Monoclinic Cu4CdHgSi2O8 from first principles

Cu4CdHgSi2O8 was modelled from Cu2HgSiS4 (Pmn21) by replacing S by O, then replacing 50% of the Hg by Cd in an ordered pattern.

Method
We optimised the atoms and lattice with plane-wave r2SCAN in VASP, keeping the symmetry. We then ran the hybrid HSE06 (VASP) on the result. For comparison we relaxed it with PBEsol (GPAW).

Computing times, on virtual CPUs of a shared Intel Xeon server
Method | k-points | One run
r2SCAN (VASP) | 4×5×5 | not given
r2SCAN (GPAW) | 4×5×5 | 11 min on 8 CPUs
PBEsol (GPAW) | 4×5×5 | 3.4 min on 8 CPUs
mBJ (VASP) | 4×5×5 | not given
r2SCAN50 (VASP) | 2×3×3 | not given
HSE06 (VASP) | 2×3×3 | not given
One run is the wall time to compute the 16-atom cell from scratch, at fixed geometry with those k-points, plus any analysis of its bands, orbitals and charges, which differs between methods.

Spin-orbit coupling is left out of the properties listed below, though the crystal holds Hg.

Properties
Band gap (eV): r2SCAN gives 0.00, HSE06 gives 0.42, PBEsol gives 0.00
Formation energy (eV/atom): r2SCAN gives −1.447, PBEsol gives −1.269
Volume per atom (Å³): r2SCAN gives 11.96, PBEsol gives 11.85

It has no band gap in r2SCAN. The machine-learned potential SevenNet-0 has no result, as it relaxes the crystal to another structure.

Structure
The crystal is monoclinic (Pm). Its primitive cell in POSCAR format:
Cu4CdHgSi2O8
1.0
0 6.467 0
5.2318 0 -0.0273
0.0305 0 -5.658
Si O Cu Cd Hg
2 8 4 1 1
Direct
0 0.3081 0.9917
0.5 0.6893 0.4793
0 0.6108 0.9114
0.5 0.3763 0.4712
0 0.2881 0.2801
0.5 0.7977 0.7459
0.2035 0.161 0.8819
0.2897 0.8108 0.3538
0.7965 0.161 0.8819
0.7103 0.8108 0.3538
0.3014 0.7969 0.0064
0.2056 0.1828 0.5298
0.6986 0.7969 0.0064
0.7944 0.1828 0.5298
0 0.6711 0.5195
0.5 0.3559 0.0244

Cd has 4 O at 2.22 to 2.43 Å; Si has 4 O at 1.62 to 1.66 Å.